Crystal record: Pt2InBi (Pmn21)

This crystal was derived from Pt2InAs (Pmn21; itself made from NiSi by substitution) by replacing As by Bi.

How was it computed?
Structure relaxed by PBEsol in the program VASP. Relaxed separately: the machine-learned potential PET-OMAD-S.

Computing times, on virtual CPUs of a shared server
Method | k-points | One run
PBEsol (VASP) | 10×6×6 | 3.2 min on 2 CPUs
r2SCAN (VASP) | 10×6×6 | 3.8 min on 8 CPUs
PET-OMAD-S | n/a | under 1 s on 1 CPU
One run is the wall time to compute the 8-atom cell from scratch, at fixed geometry with those k-points, plus any analysis of its bands, orbitals and charges, which differs between methods.

The cell's proportions changed by 23% as it relaxed. The density of states is a broadened average over interpolated bands, and can be 20% or more from the value at the Fermi level itself.

Where are the atoms?
data_Pt2InBi
_symmetry_space_group_name_H-M 'Pmn21'
_symmetry_Int_Tables_number 31
_cell_length_a 4.224
_cell_length_b 6.707
_cell_length_c 5.626
_cell_angle_alpha 90
_cell_angle_beta 90
_cell_angle_gamma 90
loop_
_atom_site_label
_atom_site_fract_x
_atom_site_fract_y
_atom_site_fract_z
Bi1 0 0.9258 0.375
In1 0 0.4259 0.131
Pt1 0 0.767 0.8366
Pt2 0 0.3113 0.6575

What does the calculation predict?
Property | PBEsol | PET-OMAD-S
Formation energy (eV/atom) | −0.309 | −0.318
Volume per atom (Å³) | 19.93 | 20.05
Bulk modulus (GPa) | n/a | 117
Density of states at E_F (states/eV per atom) | 0.49 | n/a

It has no band gap in PBEsol.

What is known of its stability?
At 0 K, PET-OMAD-S finds a vibration that is very soft or unstable.